Relaxed structures: RbI

One point defect at a time was put into RbI: Rb vacancy; I vacancy; Cu interstitial. The perfect cell has 32 atoms. Its lattice was held, and the atoms relaxed.

A neutral Rb vacancy in RbI (Fm-3m), 32-atom cell, spin-polarized, relaxed in PBE (VASP):
{"group": "Im-3m", "cell": {"a": 14.984}, "sites": [["I", "8c", 0.25, 0.25, 0.25], ["I", "12d", 0, 0.25, 0.5], ["I", "12e", 0, 0, 0.2576], ["Rb", "6b", 0, 0, 0.5], ["Rb", "24h", 0, 0.2482, 0.2482]]}

A neutral I vacancy in RbI (Fm-3m), 32-atom cell, spin-polarized, relaxed in PBE (VASP):
{"group": "Im-3m", "cell": {"a": 14.984}, "sites": [["I", "6b", 0, 0, 0.5], ["I", "24h", 0, 0.2496, 0.2496], ["Rb", "8c", 0.25, 0.25, 0.25], ["Rb", "12d", 0, 0.25, 0.5], ["Rb", "12e", 0, 0, 0.2495]]}

A neutral Cu interstitial in RbI (Fm-3m), 32-atom cell, spin-polarized, relaxed in PBE (VASP):
{"group": "I-43m", "cell": {"a": 14.984}, "sites": [["Cu", "2a", 0, 0, 0], ["I", "8c", 0.1222, 0.1222, 0.8778], ["I", "24g", 0.1221, 0.374, 0.626], ["Rb", "8c", 0.1306, 0.1306, 0.1306], ["Rb", "24g", 0.1238, 0.1238, 0.6267]]}
